Relaxed structures: C7H8N4Te

Biaxial strain was applied to C7H8N4Te in the (010) plane. Positive strain is tensile. The atoms and the rest of the lattice relaxed, so that the only stress is the imposed one.

C7H8N4Te (P21), relaxed in HSE06+D3 (VASP):
{"group": "P2_1", "cell": {"a": 4.53, "b": 5.651, "c": 17.509, "beta": 91.45}, "sites": [["C", "2a", 0.0459, 0.0717, 0.3349], ["C", "2a", 0.2162, 0.4494, 0.9588], ["C", "2a", 0.244, 0.4372, 0.7584], ["C", "2a", 0.2481, 0.2275, 0.6381], ["C", "2a", 0.3481, 0.5782, 0.892], ["C", "2a", 0.3503, 0.2486, 0.7143], ["C", "2a", 0.4491, 0.629, 0.2358], ["H", "2a", 0.0099, 0.896, 0.0551], ["H", "2a", 0.0387, 0.8996, 0.4363], ["H", "2a", 0.2083, 0.1915, 0.3604], ["H", "2a", 0.2104, 0.7251, 0.8722], ["H", "2a", 0.2185, 0.5606, 0.0097], ["H", "2a", 0.3164, 0.474, 0.246], ["H", "2a", 0.3428, 0.2898, 0.9717], ["H", "2a", 0.4342, 0.1502, 0.0935], ["N", "2a", 0.0441, 0.6006, 0.7357], ["N", "2a", 0.0464, 0.3965, 0.6185], ["N", "2a", 0.3806, 0.4233, 0.8271], ["N", "2a", 0.4336, 0.7356, 0.1689], ["Te", "2a", 0.3871, 0.9784, 0.561]]}

C7H8N4Te (P21), -1% biaxial strain in the (010) plane, relaxed in HSE06+D3 (VASP):
{"group": "P2_1", "cell": {"a": 4.492, "b": 5.737, "c": 17.286, "beta": 91.51}, "sites": [["C", "2a", 0.0422, 0.07, 0.3354], ["C", "2a", 0.2124, 0.4514, 0.9626], ["C", "2a", 0.2459, 0.4362, 0.7598], ["C", "2a", 0.2511, 0.2284, 0.6383], ["C", "2a", 0.3486, 0.5765, 0.8949], ["C", "2a", 0.3519, 0.249, 0.7156], ["C", "2a", 0.4483, 0.6305, 0.2333], ["H", "2a", 0.0177, 0.9037, 0.0514], ["H", "2a", 0.0338, 0.8999, 0.4379], ["H", "2a", 0.2039, 0.1889, 0.3617], ["H", "2a", 0.2115, 0.7218, 0.8745], ["H", "2a", 0.2192, 0.5594, 0.0144], ["H", "2a", 0.3161, 0.4766, 0.2433], ["H", "2a", 0.3358, 0.2916, 0.9749], ["H", "2a", 0.4314, 0.1461, 0.09], ["N", "2a", 0.0465, 0.5983, 0.7363], ["N", "2a", 0.0507, 0.3965, 0.6178], ["N", "2a", 0.3812, 0.4221, 0.8296], ["N", "2a", 0.4335, 0.736, 0.1657], ["Te", "2a", 0.3896, 0.9798, 0.5613]]}

C7H8N4Te (P21), -1% biaxial strain in the (010) plane, relaxed in rVV10 (our DFT code):
{"group": "P2_1", "cell": {"a": 4.335, "b": 5.771, "c": 17.389, "beta": 90.18}, "sites": [["C", "2a", 0.0483, 0.0755, 0.332], ["C", "2a", 0.2164, 0.4552, 0.9663], ["C", "2a", 0.2464, 0.4345, 0.7621], ["C", "2a", 0.2488, 0.227, 0.6401], ["C", "2a", 0.3524, 0.2449, 0.7171], ["C", "2a", 0.3586, 0.5766, 0.8969], ["C", "2a", 0.4438, 0.6226, 0.233], ["H", "2a", 0.025, 0.9102, 0.0455], ["H", "2a", 0.0398, 0.9061, 0.4355], ["H", "2a", 0.2127, 0.1973, 0.3574], ["H", "2a", 0.2184, 0.7231, 0.8768], ["H", "2a", 0.2283, 0.5644, 0.0179], ["H", "2a", 0.31, 0.4665, 0.2435], ["H", "2a", 0.3416, 0.2939, 0.9779], ["H", "2a", 0.4097, 0.1431, 0.0902], ["N", "2a", 0.0431, 0.601, 0.7399], ["N", "2a", 0.0449, 0.4, 0.6203], ["N", "2a", 0.3863, 0.4186, 0.8316], ["N", "2a", 0.4239, 0.7273, 0.1646], ["Te", "2a", 0.3883, 0.9749, 0.561]]}

C7H8N4Te (P21), -1% biaxial strain in the (010) plane, relaxed in r2SCAN+D3(BJ) (our DFT code):
{"group": "P2_1", "cell": {"a": 4.332, "b": 5.833, "c": 17.272, "beta": 90.06}, "sites": [["C", "2a", 0.0473, 0.4284, 0.6662], ["C", "2a", 0.2168, 0.0476, 0.035], ["C", "2a", 0.2435, 0.0649, 0.2396], ["C", "2a", 0.2492, 0.2705, 0.3613], ["C", "2a", 0.3508, 0.2515, 0.2842], ["C", "2a", 0.3526, 0.9257, 0.1047], ["C", "2a", 0.447, 0.8707, 0.766], ["H", "2a", 0.0219, 0.5957, 0.9538], ["H", "2a", 0.0358, 0.5955, 0.5631], ["H", "2a", 0.209, 0.7835, 0.1242], ["H", "2a", 0.2101, 0.309, 0.6404], ["H", "2a", 0.2261, 0.94, 0.9835], ["H", "2a", 0.3134, 0.024, 0.7555], ["H", "2a", 0.3467, 0.2038, 0.0237], ["H", "2a", 0.418, 0.3574, 0.9074], ["N", "2a", 0.0416, 0.9023, 0.2621], ["N", "2a", 0.0475, 0.1005, 0.3813], ["N", "2a", 0.3809, 0.0803, 0.1701], ["N", "2a", 0.4302, 0.7668, 0.834], ["Te", "2a", 0.3874, 0.5192, 0.4387]]}

C7H8N4Te (P21), -2% biaxial strain in the (010) plane, relaxed in HSE06+D3 (VASP):
{"group": "P2_1", "cell": {"a": 4.447, "b": 5.825, "c": 17.112, "beta": 91.51}, "sites": [["C", "2a", 0.0413, 0.0677, 0.3358], ["C", "2a", 0.2109, 0.455, 0.9663], ["C", "2a", 0.2444, 0.4343, 0.761], ["C", "2a", 0.2515, 0.2287, 0.6385], ["C", "2a", 0.3475, 0.5746, 0.8972], ["C", "2a", 0.3507, 0.2487, 0.7168], ["C", "2a", 0.4505, 0.631, 0.2311], ["H", "2a", 0.0233, 0.9106, 0.0467], ["H", "2a", 0.031, 0.9001, 0.4393], ["H", "2a", 0.2027, 0.1858, 0.3627], ["H", "2a", 0.2096, 0.7176, 0.876], ["H", "2a", 0.2233, 0.5623, 0.0185], ["H", "2a", 0.3184, 0.4785, 0.2409], ["H", "2a", 0.3329, 0.2964, 0.9786], ["H", "2a", 0.4296, 0.1428, 0.0883], ["N", "2a", 0.0458, 0.5953, 0.7368], ["N", "2a", 0.0526, 0.3962, 0.6172], ["N", "2a", 0.3785, 0.42, 0.8318], ["N", "2a", 0.4363, 0.7357, 0.1629], ["Te", "2a", 0.3909, 0.9815, 0.5617]]}

C7H8N4Te (P21), -2% biaxial strain in the (010) plane, relaxed in rVV10 (our DFT code):
{"group": "P2_1", "cell": {"a": 4.292, "b": 5.859, "c": 17.214, "beta": 90.18}, "sites": [["C", "2a", 0.0491, 0.0726, 0.3329], ["C", "2a", 0.2133, 0.4595, 0.97], ["C", "2a", 0.2417, 0.4324, 0.7631], ["C", "2a", 0.2479, 0.2268, 0.6402], ["C", "2a", 0.3484, 0.2442, 0.7183], ["C", "2a", 0.3537, 0.5753, 0.8988], ["C", "2a", 0.4497, 0.623, 0.2306], ["H", "2a", 0.0326, 0.9181, 0.0402], ["H", "2a", 0.0371, 0.9053, 0.4373], ["H", "2a", 0.2114, 0.7187, 0.878], ["H", "2a", 0.2127, 0.1934, 0.3591], ["H", "2a", 0.233, 0.5679, 0.0218], ["H", "2a", 0.3163, 0.4681, 0.2408], ["H", "2a", 0.3369, 0.2993, 0.9814], ["H", "2a", 0.4117, 0.1416, 0.0892], ["N", "2a", 0.0396, 0.5976, 0.74], ["N", "2a", 0.046, 0.399, 0.6194], ["N", "2a", 0.3795, 0.4165, 0.8337], ["N", "2a", 0.431, 0.7271, 0.1616], ["Te", "2a", 0.3892, 0.9762, 0.5613]]}

C7H8N4Te (P21), -2% biaxial strain in the (010) plane, relaxed in r2SCAN+D3(BJ) (our DFT code):
{"group": "P2_1", "cell": {"a": 4.288, "b": 5.913, "c": 17.098, "beta": 90.06}, "sites": [["C", "2a", 0.0469, 0.4309, 0.6656], ["C", "2a", 0.2155, 0.0437, 0.0312], ["C", "2a", 0.2412, 0.0666, 0.2384], ["C", "2a", 0.2492, 0.2708, 0.361], ["C", "2a", 0.3486, 0.2521, 0.2829], ["C", "2a", 0.3505, 0.9266, 0.1026], ["C", "2a", 0.4507, 0.8705, 0.7684], ["H", "2a", 0.0273, 0.5894, 0.9585], ["H", "2a", 0.0333, 0.5963, 0.5617], ["H", "2a", 0.2052, 0.787, 0.1227], ["H", "2a", 0.209, 0.3123, 0.6391], ["H", "2a", 0.2303, 0.9368, 0.9795], ["H", "2a", 0.3176, 0.0228, 0.7583], ["H", "2a", 0.3448, 0.1988, 0.0201], ["H", "2a", 0.4173, 0.3591, 0.9089], ["N", "2a", 0.0402, 0.905, 0.2617], ["N", "2a", 0.049, 0.1015, 0.382], ["N", "2a", 0.377, 0.0819, 0.1679], ["N", "2a", 0.4346, 0.767, 0.8369], ["Te", "2a", 0.3886, 0.5181, 0.4383]]}

C7H8N4Te (P21), -3% biaxial strain in the (010) plane, relaxed in HSE06+D3 (VASP):
{"group": "P2_1", "cell": {"a": 4.401, "b": 5.921, "c": 16.937, "beta": 91.51}, "sites": [["C", "2a", 0.0402, 0.0635, 0.3369], ["C", "2a", 0.2094, 0.4606, 0.9697], ["C", "2a", 0.2429, 0.432, 0.7619], ["C", "2a", 0.2525, 0.2273, 0.6388], ["C", "2a", 0.3459, 0.5742, 0.8989], ["C", "2a", 0.3497, 0.2477, 0.718], ["C", "2a", 0.4525, 0.6319, 0.2286], ["H", "2a", 0.0276, 0.897, 0.441], ["H", "2a", 0.0278, 0.9171, 0.0426], ["H", "2a", 0.2006, 0.1803, 0.3647], ["H", "2a", 0.2068, 0.714, 0.8767], ["H", "2a", 0.2248, 0.5683, 0.0218], ["H", "2a", 0.3206, 0.4808, 0.2379], ["H", "2a", 0.3319, 0.3048, 0.9826], ["H", "2a", 0.4285, 0.1416, 0.0872], ["N", "2a", 0.0449, 0.5912, 0.7367], ["N", "2a", 0.055, 0.3934, 0.6162], ["N", "2a", 0.3758, 0.4188, 0.8338], ["N", "2a", 0.4391, 0.7365, 0.16], ["Te", "2a", 0.3931, 0.9815, 0.5622]]}

C7H8N4Te (P21), -3% biaxial strain in the (010) plane, relaxed in rVV10 (our DFT code):
{"group": "P2_1", "cell": {"a": 4.248, "b": 5.955, "c": 17.038, "beta": 90.18}, "sites": [["C", "2a", 0.0489, 0.0688, 0.334], ["C", "2a", 0.2107, 0.4641, 0.9733], ["C", "2a", 0.2389, 0.4305, 0.7639], ["C", "2a", 0.2479, 0.2262, 0.6402], ["C", "2a", 0.3461, 0.2438, 0.7193], ["C", "2a", 0.3503, 0.5745, 0.9005], ["C", "2a", 0.4535, 0.6242, 0.2283], ["H", "2a", 0.0342, 0.9031, 0.4391], ["H", "2a", 0.0384, 0.9236, 0.0362], ["H", "2a", 0.2062, 0.7145, 0.8788], ["H", "2a", 0.2118, 0.1882, 0.3611], ["H", "2a", 0.2337, 0.5726, 0.0251], ["H", "2a", 0.3206, 0.4707, 0.2381], ["H", "2a", 0.3352, 0.3067, 0.9852], ["H", "2a", 0.4124, 0.1402, 0.0882], ["N", "2a", 0.0376, 0.5939, 0.7398], ["N", "2a", 0.0477, 0.3969, 0.6183], ["N", "2a", 0.375, 0.4153, 0.8355], ["N", "2a", 0.4358, 0.728, 0.1589], ["Te", "2a", 0.3909, 0.9769, 0.5618]]}

C7H8N4Te (P21), -3% biaxial strain in the (010) plane, relaxed in r2SCAN+D3(BJ) (our DFT code):
{"group": "P2_1", "cell": {"a": 4.245, "b": 6.009, "c": 16.923, "beta": 90.06}, "sites": [["C", "2a", 0.0474, 0.4352, 0.6645], ["C", "2a", 0.2131, 0.0392, 0.0279], ["C", "2a", 0.2386, 0.0684, 0.2375], ["C", "2a", 0.2493, 0.2717, 0.3608], ["C", "2a", 0.3469, 0.2525, 0.2818], ["C", "2a", 0.3475, 0.9272, 0.1009], ["C", "2a", 0.4532, 0.8688, 0.7707], ["H", "2a", 0.0313, 0.5994, 0.5599], ["H", "2a", 0.0326, 0.5841, 0.9626], ["H", "2a", 0.2004, 0.7907, 0.1218], ["H", "2a", 0.2091, 0.3181, 0.6372], ["H", "2a", 0.2308, 0.9321, 0.9761], ["H", "2a", 0.3202, 0.0196, 0.761], ["H", "2a", 0.3436, 0.1915, 0.0164], ["H", "2a", 0.4176, 0.3603, 0.91], ["N", "2a", 0.0379, 0.909, 0.2619], ["N", "2a", 0.0503, 0.1041, 0.3829], ["N", "2a", 0.3732, 0.0827, 0.166], ["N", "2a", 0.4382, 0.7654, 0.8397], ["Te", "2a", 0.3906, 0.5174, 0.4378]]}

C7H8N4Te (P21), -3% biaxial strain in the (010) plane, other dimensions held, relaxed in HSE06+D3 (VASP):
{"group": "P2_1", "cell": {"a": 4.401, "b": 5.664, "c": 16.937, "beta": 91.51}, "sites": [["C", "2a", 0.0474, 0.067, 0.3346], ["C", "2a", 0.2175, 0.4619, 0.968], ["C", "2a", 0.2483, 0.4338, 0.7622], ["C", "2a", 0.2504, 0.2206, 0.639], ["C", "2a", 0.3546, 0.2422, 0.7176], ["C", "2a", 0.3573, 0.5835, 0.8983], ["C", "2a", 0.4404, 0.6238, 0.2301], ["H", "2a", 0.0179, 0.9146, 0.0457], ["H", "2a", 0.04, 0.894, 0.4389], ["H", "2a", 0.2136, 0.1866, 0.3614], ["H", "2a", 0.2187, 0.7303, 0.8764], ["H", "2a", 0.2273, 0.5719, 0.0208], ["H", "2a", 0.3056, 0.4675, 0.2399], ["H", "2a", 0.3413, 0.2994, 0.9805], ["H", "2a", 0.4174, 0.1532, 0.0872], ["N", "2a", 0.0447, 0.5976, 0.7383], ["N", "2a", 0.0463, 0.3904, 0.618], ["N", "2a", 0.3885, 0.4223, 0.833], ["N", "2a", 0.4229, 0.7338, 0.1616], ["Te", "2a", 0.3909, 0.9684, 0.5607]]}

C7H8N4Te (P21), -3% biaxial strain in the (010) plane, other dimensions held, relaxed in r2SCAN+D3(BJ) (our DFT code):
{"group": "P2_1", "cell": {"a": 4.245, "b": 5.766, "c": 16.923, "beta": 90.06}, "sites": [["C", "2a", 0.048, 0.4304, 0.6666], ["C", "2a", 0.2194, 0.0387, 0.0309], ["C", "2a", 0.2517, 0.2779, 0.3608], ["C", "2a", 0.2518, 0.066, 0.2377], ["C", "2a", 0.3576, 0.2574, 0.2825], ["C", "2a", 0.3653, 0.9188, 0.1017], ["C", "2a", 0.4356, 0.8769, 0.769], ["H", "2a", 0.0233, 0.5865, 0.9563], ["H", "2a", 0.0398, 0.6018, 0.5619], ["H", "2a", 0.2157, 0.3109, 0.6403], ["H", "2a", 0.2237, 0.7739, 0.1229], ["H", "2a", 0.2259, 0.93, 0.9783], ["H", "2a", 0.301, 0.0333, 0.7589], ["H", "2a", 0.3487, 0.1974, 0.0189], ["H", "2a", 0.3997, 0.3526, 0.9111], ["N", "2a", 0.0458, 0.9016, 0.2606], ["N", "2a", 0.0464, 0.1061, 0.3814], ["N", "2a", 0.3947, 0.0785, 0.1673], ["N", "2a", 0.4148, 0.7682, 0.8377], ["Te", "2a", 0.3897, 0.5305, 0.4394]]}
